Relaxed structures: YTi2Co2

In YTi2Co2, one Co atom in 10 was replaced by Fe, Ni or Cu. All runs used one cell of 25 atoms, in which the atoms and the lattice relaxed.

YTi2Co2 (I4/mmm), relaxed in HSE06:
{"group": "I4/mmm", "cell": {"a": 4.115, "c": 9.774}, "sites": [["Co", "4e", 0, 0, 0.3844], ["Ti", "4d", 0, 0.5, 0.25], ["Y", "2a", 0, 0, 0]]}

Fe substituting for Co in YTi2Co2 (I4/mmm), 1 in 10, relaxed in r2SCAN:
{"group": "I4", "cell": {"a": 9.221, "c": 9.846}, "sites": [["Co", "2a", 0, 0, 0.2145], ["Co", "8c", 0.0996, 0.3002, 0.4859], ["Co", "8c", 0.1, 0.3007, 0.7132], ["Fe", "2a", 0, 0, 0.989], ["Ti", "4b", 0, 0.5, 0.3495], ["Ti", "8c", 0.0994, 0.8009, 0.8501], ["Ti", "8c", 0.1003, 0.7997, 0.3503], ["Y", "2a", 0, 0, 0.5998], ["Y", "8c", 0.0999, 0.2987, 0.0998]]}

Fe substituting for Co in YTi2Co2 (I4/mmm), 1 in 10, relaxed in PBEsol:
{"group": "I4", "cell": {"a": 9.12, "c": 9.813}, "sites": [["Co", "2a", 0, 0, 0.2153], ["Co", "8c", 0.0996, 0.3001, 0.4848], ["Co", "8c", 0.1, 0.3006, 0.7145], ["Fe", "2a", 0, 0, 0.9872], ["Ti", "4b", 0, 0.5, 0.3496], ["Ti", "8c", 0.0995, 0.8009, 0.8501], ["Ti", "8c", 0.1003, 0.7997, 0.3504], ["Y", "2a", 0, 0, 0.5998], ["Y", "8c", 0.0998, 0.299, 0.0999]]}

Fe substituting for Co in YTi2Co2 (I4/mmm), 1 in 10, relaxed in r2SCAN+rVV10:
{"group": "I4", "cell": {"a": 9.195, "c": 9.811}, "sites": [["Co", "2a", 0, 0, 0.2144], ["Co", "8c", 0.0996, 0.3002, 0.486], ["Co", "8c", 0.1, 0.3006, 0.7131], ["Fe", "2a", 0, 0, 0.9893], ["Ti", "4b", 0, 0.5, 0.3495], ["Ti", "8c", 0.0994, 0.8009, 0.8502], ["Ti", "8c", 0.1003, 0.7997, 0.3503], ["Y", "2a", 0, 0, 0.5997], ["Y", "8c", 0.0999, 0.2988, 0.0998]]}

Fe substituting for Co in YTi2Co2 (I4/mmm), 1 in 10, relaxed in HSE06:
{"group": "I4", "cell": {"a": 9.171, "c": 9.843}, "sites": [["Co", "2a", 0, 0, 0.215], ["Co", "8c", 0.0994, 0.3001, 0.4843], ["Co", "8c", 0.1, 0.3008, 0.7145], ["Fe", "2a", 0, 0, 0.9882], ["Ti", "4b", 0, 0.5, 0.3494], ["Ti", "8c", 0.0991, 0.8015, 0.851], ["Ti", "8c", 0.1001, 0.7998, 0.3499], ["Y", "2a", 0, 0, 0.5998], ["Y", "8c", 0.1003, 0.2992, 0.0999]]}

Ni substituting for Co in YTi2Co2 (I4/mmm), 1 in 10, relaxed in r2SCAN:
{"group": "I4", "cell": {"a": 9.279, "c": 9.739}, "sites": [["Co", "2a", 0, 0, 0.2181], ["Co", "8c", 0.1, 0.2992, 0.7153], ["Co", "8c", 0.1003, 0.3002, 0.4853], ["Ni", "2a", 0, 0, 0.9869], ["Ti", "4b", 0, 0.5, 0.35], ["Ti", "8c", 0.0999, 0.8, 0.3504], ["Ti", "8c", 0.1011, 0.7978, 0.8483], ["Y", "2a", 0, 0, 0.5995], ["Y", "8c", 0.0996, 0.3004, 0.0997]]}

Ni substituting for Co in YTi2Co2 (I4/mmm), 1 in 10, relaxed in PBEsol:
{"group": "I4", "cell": {"a": 9.178, "c": 9.708}, "sites": [["Co", "2a", 0, 0, 0.2199], ["Co", "8c", 0.0999, 0.2992, 0.7169], ["Co", "8c", 0.1004, 0.3003, 0.4835], ["Ni", "2a", 0, 0, 0.986], ["Ti", "4b", 0, 0.5, 0.35], ["Ti", "8c", 0.0999, 0.7999, 0.3503], ["Ti", "8c", 0.1009, 0.798, 0.8484], ["Y", "2a", 0, 0, 0.5993], ["Y", "8c", 0.0997, 0.3004, 0.0997]]}

Ni substituting for Co in YTi2Co2 (I4/mmm), 1 in 10, relaxed in r2SCAN+rVV10:
{"group": "I4", "cell": {"a": 9.253, "c": 9.705}, "sites": [["Co", "2a", 0, 0, 0.2179], ["Co", "8c", 0.1, 0.2992, 0.7152], ["Co", "8c", 0.1003, 0.3002, 0.4854], ["Ni", "2a", 0, 0, 0.987], ["Ti", "4b", 0, 0.5, 0.35], ["Ti", "8c", 0.0999, 0.8, 0.3503], ["Ti", "8c", 0.101, 0.7979, 0.8484], ["Y", "2a", 0, 0, 0.5995], ["Y", "8c", 0.0996, 0.3005, 0.0997]]}

Ni substituting for Co in YTi2Co2 (I4/mmm), 1 in 10, relaxed in HSE06:
{"group": "I4", "cell": {"a": 9.235, "c": 9.732}, "sites": [["Co", "2a", 0, 0, 0.2207], ["Co", "8c", 0.0998, 0.2987, 0.7171], ["Co", "8c", 0.1001, 0.3002, 0.4836], ["Ni", "2a", 0, 0, 0.9864], ["Ti", "4b", 0, 0.5, 0.35], ["Ti", "8c", 0.1002, 0.8001, 0.3509], ["Ti", "8c", 0.1014, 0.7971, 0.8472], ["Y", "2a", 0, 0, 0.5993], ["Y", "8c", 0.0992, 0.2999, 0.0996]]}

Cu substituting for Co in YTi2Co2 (I4/mmm), 1 in 10, relaxed in r2SCAN:
{"group": "I4", "cell": {"a": 9.309, "c": 9.735}, "sites": [["Co", "2a", 0, 0, 0.2266], ["Co", "8c", 0.1, 0.2986, 0.7158], ["Co", "8c", 0.1005, 0.3007, 0.4846], ["Cu", "2a", 0, 0, 0.992], ["Ti", "4b", 0, 0.5, 0.3497], ["Ti", "8c", 0.0999, 0.7996, 0.3513], ["Ti", "8c", 0.1025, 0.7947, 0.8453], ["Y", "2a", 0, 0, 0.5982], ["Y", "8c", 0.099, 0.3006, 0.099]]}

Cu substituting for Co in YTi2Co2 (I4/mmm), 1 in 10, relaxed in PBEsol:
{"group": "I4", "cell": {"a": 9.209, "c": 9.697}, "sites": [["Co", "2a", 0, 0, 0.2275], ["Co", "8c", 0.0999, 0.2987, 0.7173], ["Co", "8c", 0.1008, 0.3008, 0.4827], ["Cu", "2a", 0, 0, 0.9921], ["Ti", "4b", 0, 0.5, 0.3497], ["Ti", "8c", 0.0999, 0.7994, 0.351], ["Ti", "8c", 0.1021, 0.7952, 0.8457], ["Y", "2a", 0, 0, 0.5979], ["Y", "8c", 0.0992, 0.3009, 0.0992]]}

Cu substituting for Co in YTi2Co2 (I4/mmm), 1 in 10, relaxed in r2SCAN+rVV10:
{"group": "I4", "cell": {"a": 9.282, "c": 9.703}, "sites": [["Co", "2a", 0, 0, 0.2262], ["Co", "8c", 0.1, 0.2986, 0.7157], ["Co", "8c", 0.1006, 0.3007, 0.4847], ["Cu", "2a", 0, 0, 0.9919], ["Ti", "4b", 0, 0.5, 0.3497], ["Ti", "8c", 0.0999, 0.7996, 0.3513], ["Ti", "8c", 0.1024, 0.7949, 0.8454], ["Y", "2a", 0, 0, 0.5982], ["Y", "8c", 0.099, 0.3006, 0.099]]}

Cu substituting for Co in YTi2Co2 (I4/mmm), 1 in 10, relaxed in HSE06:
{"group": "I4", "cell": {"a": 9.267, "c": 9.743}, "sites": [["Co", "2a", 0, 0, 0.2297], ["Co", "8c", 0.0996, 0.2977, 0.7178], ["Co", "8c", 0.1001, 0.3006, 0.4826], ["Cu", "2a", 0, 0, 0.9929], ["Ti", "4b", 0, 0.5, 0.3498], ["Ti", "8c", 0.1002, 0.7997, 0.3519], ["Ti", "8c", 0.103, 0.7937, 0.8438], ["Y", "2a", 0, 0, 0.598], ["Y", "8c", 0.0987, 0.3003, 0.0988]]}
